Relaxed structures: TaWS3Se

In TaWS3Se, every W atom was replaced by Nb, Mo or Sn. Each began in the structure of TaWS3Se, and the atoms and the lattice relaxed within its symmetry.

TaNbS3Se (P3m1), relaxed in PBE+D3(BJ) (VASP):
{"group": "P3m1", "cell": {"a": 3.333, "c": 12.12}, "sites": [["Nb", "1b", "1/3", "2/3", 0.2539], ["S", "1b", "1/3", "2/3", 0.6145], ["S", "1c", "2/3", "1/3", 0.1256], ["S", "1c", "2/3", "1/3", 0.3818], ["Se", "1b", "1/3", "2/3", 0.8841], ["Ta", "1c", "2/3", "1/3", 0.7402]]}

TaSnS3Se (P3m1), unstable to distortion according to a learned potential, relaxed in PBE+D3(BJ) (VASP):
{"group": "P3m1", "cell": {"a": 3.469, "c": 12.075}, "sites": [["S", "1b", "1/3", "2/3", 0.6182], ["S", "1c", "2/3", "1/3", 0.1184], ["S", "1c", "2/3", "1/3", 0.3884], ["Se", "1b", "1/3", "2/3", 0.8812], ["Sn", "1b", "1/3", "2/3", 0.2535], ["Ta", "1c", "2/3", "1/3", 0.7402]]}
